Relaxed structures: BN

In BN, one B atom in 36 was replaced by Fe or Ni. All runs used one cell of 72 atoms, in which the atoms and the lattice relaxed.

BN (P63mc), relaxed in HSE06:
{"group": "P6_3mc", "cell": {"a": 2.535, "c": 4.191}, "sites": [["B", "2b", "1/3", "2/3", 0.0001], ["N", "2b", "1/3", "2/3", 0.6255]]}

Fe substituting for B in BN (P63mc), 1 in 36, spin-polarized, relaxed in HSE06:
{"group": "P3m1", "cell": {"a": 7.669, "c": 8.446}, "sites": [["B", "1a", 0, 0, 0.4967], ["B", "1b", "1/3", "2/3", 0.0002], ["B", "1b", "1/3", "2/3", 0.5003], ["B", "1c", "2/3", "1/3", 0.001], ["B", "1c", "2/3", "1/3", 0.5011], ["B", "3d", 0.1105, 0.5552, 0.2506], ["B", "3d", 0.1113, 0.5556, 0.75], ["B", "3d", 0.1121, 0.2241, 0.7429], ["B", "3d", 0.1149, 0.2298, 0.2532], ["B", "3d", 0.4445, 0.2222, 0.7508], ["B", "3d", 0.4449, 0.2224, 0.2509], ["B", "6e", 0.0024, 0.3388, 0.0014], ["B", "6e", 0.3348, 0.0002, 0.4998], ["Fe", "1a", 0, 0, 0.9988], ["N", "1a", 0, 0, 0.3093], ["N", "1a", 0, 0, 0.7841], ["N", "1b", "1/3", "2/3", 0.3126], ["N", "1b", "1/3", "2/3", 0.8129], ["N", "1c", "2/3", "1/3", 0.3135], ["N", "1c", "2/3", "1/3", 0.8137], ["N", "3d", 0.1103, 0.5551, 0.0625], ["N", "3d", 0.1113, 0.5557, 0.5632], ["N", "3d", 0.1126, 0.2251, 0.5579], ["N", "3d", 0.1278, 0.2557, 0.0733], ["N", "3d", 0.4441, 0.2221, 0.0636], ["N", "3d", 0.4445, 0.2223, 0.5636], ["N", "6e", 0.0004, 0.3332, 0.8124], ["N", "6e", 0.3356, 0.0009, 0.3146]]}

Fe substituting for B in BN (P63mc), 1 in 36, spin-polarized, relaxed in PBEsol:
{"group": "P3m1", "cell": {"a": 7.683, "c": 8.47}, "sites": [["B", "1a", 0, 0, 0.497], ["B", "1b", "1/3", "2/3", 0.0002], ["B", "1b", "1/3", "2/3", 0.5002], ["B", "1c", "2/3", "1/3", 0.0009], ["B", "1c", "2/3", "1/3", 0.501], ["B", "3d", 0.1105, 0.5552, 0.2505], ["B", "3d", 0.1113, 0.5556, 0.7499], ["B", "3d", 0.1122, 0.2244, 0.7434], ["B", "3d", 0.1146, 0.2292, 0.2532], ["B", "3d", 0.4445, 0.2222, 0.7507], ["B", "3d", 0.4449, 0.2224, 0.2508], ["B", "6e", 0.0018, 0.338, 0.0011], ["B", "6e", 0.3348, 0.0003, 0.4998], ["Fe", "1a", 0, 0, 0.9977], ["N", "1a", 0, 0, 0.31], ["N", "1a", 0, 0, 0.7843], ["N", "1b", "1/3", "2/3", 0.3126], ["N", "1b", "1/3", "2/3", 0.813], ["N", "1c", "2/3", "1/3", 0.3135], ["N", "1c", "2/3", "1/3", 0.8137], ["N", "3d", 0.1103, 0.5552, 0.0626], ["N", "3d", 0.1114, 0.5557, 0.5632], ["N", "3d", 0.1126, 0.2251, 0.5582], ["N", "3d", 0.1275, 0.255, 0.0734], ["N", "3d", 0.4442, 0.2221, 0.0636], ["N", "3d", 0.4445, 0.2223, 0.5636], ["N", "6e", 0.0004, 0.3333, 0.8124], ["N", "6e", 0.3355, 0.0009, 0.3146]]}

Fe substituting for B in BN (P63mc), 1 in 36, spin-polarized, relaxed in r2SCAN:
{"group": "P3m1", "cell": {"a": 7.695, "c": 8.48}, "sites": [["B", "1a", 0, 0, 0.4965], ["B", "1b", "1/3", "2/3", 0.0002], ["B", "1b", "1/3", "2/3", 0.5004], ["B", "1c", "2/3", "1/3", 0.001], ["B", "1c", "2/3", "1/3", 0.5011], ["B", "3d", 0.1104, 0.5552, 0.2507], ["B", "3d", 0.1112, 0.5556, 0.75], ["B", "3d", 0.112, 0.224, 0.7431], ["B", "3d", 0.1149, 0.2298, 0.2529], ["B", "3d", 0.4445, 0.2222, 0.7508], ["B", "3d", 0.4449, 0.2225, 0.2509], ["B", "6e", 0.0024, 0.3386, 0.0014], ["B", "6e", 0.3347, 0.0002, 0.4998], ["Fe", "1a", 0, 0, 0.9984], ["N", "1a", 0, 0, 0.3094], ["N", "1a", 0, 0, 0.7843], ["N", "1b", "1/3", "2/3", 0.3126], ["N", "1b", "1/3", "2/3", 0.8129], ["N", "1c", "2/3", "1/3", 0.3135], ["N", "1c", "2/3", "1/3", 0.8137], ["N", "3d", 0.1103, 0.5551, 0.0625], ["N", "3d", 0.1113, 0.5557, 0.5631], ["N", "3d", 0.1125, 0.2251, 0.558], ["N", "3d", 0.1277, 0.2554, 0.0733], ["N", "3d", 0.4441, 0.2221, 0.0637], ["N", "3d", 0.4445, 0.2223, 0.5636], ["N", "6e", 0.0004, 0.3332, 0.8124], ["N", "6e", 0.3355, 0.0008, 0.3146]]}

Ni substituting for B in BN (P63mc), 1 in 36, spin-polarized, relaxed in HSE06:
{"group": "P3m1", "cell": {"a": 7.659, "c": 8.435}, "sites": [["B", "1a", 0, 0, 0.4969], ["B", "1b", "1/3", "2/3", 0.0002], ["B", "1b", "1/3", "2/3", 0.5004], ["B", "1c", "2/3", "1/3", 0.0008], ["B", "1c", "2/3", "1/3", 0.501], ["B", "3d", 0.1106, 0.5553, 0.2507], ["B", "3d", 0.1112, 0.5556, 0.75], ["B", "3d", 0.1117, 0.2234, 0.7442], ["B", "3d", 0.1145, 0.2291, 0.2526], ["B", "3d", 0.4444, 0.2222, 0.7507], ["B", "3d", 0.4448, 0.2224, 0.2507], ["B", "6e", 0.002, 0.338, 0.0009], ["B", "6e", 0.3345, 0.0002, 0.4999], ["N", "1a", 0, 0, 0.309], ["N", "1a", 0, 0, 0.7877], ["N", "1b", "1/3", "2/3", 0.3127], ["N", "1b", "1/3", "2/3", 0.8129], ["N", "1c", "2/3", "1/3", 0.3133], ["N", "1c", "2/3", "1/3", 0.8135], ["N", "3d", 0.1106, 0.5553, 0.0627], ["N", "3d", 0.1113, 0.5557, 0.5631], ["N", "3d", 0.1123, 0.2245, 0.5586], ["N", "3d", 0.1265, 0.2529, 0.0718], ["N", "3d", 0.444, 0.222, 0.0634], ["N", "3d", 0.4445, 0.2223, 0.5635], ["N", "6e", 0.0003, 0.3332, 0.8124], ["N", "6e", 0.3353, 0.0007, 0.3144], ["Ni", "1a", 0, 0, 0.0006]]}

Ni substituting for B in BN (P63mc), 1 in 36, spin-polarized, relaxed in PBEsol:
{"group": "P3m1", "cell": {"a": 7.675, "c": 8.459}, "sites": [["B", "1a", 0, 0, 0.4971], ["B", "1b", "1/3", "2/3", 0.0002], ["B", "1b", "1/3", "2/3", 0.5003], ["B", "1c", "2/3", "1/3", 0.0008], ["B", "1c", "2/3", "1/3", 0.5009], ["B", "3d", 0.1106, 0.5553, 0.2506], ["B", "3d", 0.1112, 0.5556, 0.75], ["B", "3d", 0.1118, 0.2235, 0.7447], ["B", "3d", 0.1143, 0.2287, 0.2524], ["B", "3d", 0.4444, 0.2222, 0.7507], ["B", "3d", 0.4447, 0.2224, 0.2507], ["B", "6e", 0.0015, 0.3372, 0.0006], ["B", "6e", 0.3346, 0.0002, 0.4999], ["N", "1a", 0, 0, 0.3094], ["N", "1a", 0, 0, 0.7872], ["N", "1b", "1/3", "2/3", 0.3128], ["N", "1b", "1/3", "2/3", 0.813], ["N", "1c", "2/3", "1/3", 0.3134], ["N", "1c", "2/3", "1/3", 0.8136], ["N", "3d", 0.1107, 0.5553, 0.0628], ["N", "3d", 0.1113, 0.5557, 0.5632], ["N", "3d", 0.1123, 0.2245, 0.5587], ["N", "3d", 0.1266, 0.2531, 0.0719], ["N", "3d", 0.4441, 0.222, 0.0635], ["N", "3d", 0.4445, 0.2223, 0.5635], ["N", "6e", 0.0003, 0.3332, 0.8125], ["N", "6e", 0.3353, 0.0008, 0.3144], ["Ni", "1a", 0, 0, 0.9998]]}

Ni substituting for B in BN (P63mc), 1 in 36, spin-polarized, relaxed in r2SCAN:
{"group": "P3m1", "cell": {"a": 7.686, "c": 8.469}, "sites": [["B", "1a", 0, 0, 0.4968], ["B", "1b", "1/3", "2/3", 0.0001], ["B", "1b", "1/3", "2/3", 0.5004], ["B", "1c", "2/3", "1/3", 0.0008], ["B", "1c", "2/3", "1/3", 0.501], ["B", "3d", 0.1105, 0.5553, 0.2507], ["B", "3d", 0.1112, 0.5556, 0.75], ["B", "3d", 0.1116, 0.2232, 0.7445], ["B", "3d", 0.1145, 0.2291, 0.2522], ["B", "3d", 0.4444, 0.2222, 0.7507], ["B", "3d", 0.4448, 0.2224, 0.2507], ["B", "6e", 0.0019, 0.3377, 0.0009], ["B", "6e", 0.3345, 0.0002, 0.4999], ["N", "1a", 0, 0, 0.309], ["N", "1a", 0, 0, 0.7878], ["N", "1b", "1/3", "2/3", 0.3127], ["N", "1b", "1/3", "2/3", 0.813], ["N", "1c", "2/3", "1/3", 0.3133], ["N", "1c", "2/3", "1/3", 0.8136], ["N", "3d", 0.1106, 0.5553, 0.0627], ["N", "3d", 0.1113, 0.5557, 0.5631], ["N", "3d", 0.1122, 0.2245, 0.5587], ["N", "3d", 0.1265, 0.253, 0.0717], ["N", "3d", 0.444, 0.222, 0.0635], ["N", "3d", 0.4445, 0.2223, 0.5635], ["N", "6e", 0.0003, 0.3332, 0.8124], ["N", "6e", 0.3352, 0.0007, 0.3144], ["Ni", "1a", 0, 0, 0.0005]]}
